Relaxed structures: RuNbO4

In RuNbO4 at 5 GPa, every Nb atom was replaced by V or Ta. Each began in the structure of RuNbO4, and the atoms and the lattice relaxed at 5 GPa within its symmetry.

RuVO4 (Cmmm), at 5 GPa, relaxed in PBE (VASP):
{"group": "Cmmm", "cell": {"a": 6.531, "b": 6.623, "c": 2.788}, "sites": [["O", "4h", 0.1982, 0, 0.5], ["O", "4i", 0, 0.2858, 0], ["Ru", "2c", 0, 0.5, 0.5], ["V", "2a", 0, 0, 0]]}

RuTaO4 (Cmmm), at 5 GPa, spin-polarized, relaxed in PBE (VASP):
{"group": "Cmmm", "cell": {"a": 6.529, "b": 6.628, "c": 3.118}, "sites": [["O", "4g", 0.1958, 0.5, 0], ["O", "4j", 0, 0.1927, 0.5], ["Ru", "2c", 0, 0.5, 0.5], ["Ta", "2a", 0, 0, 0]]}
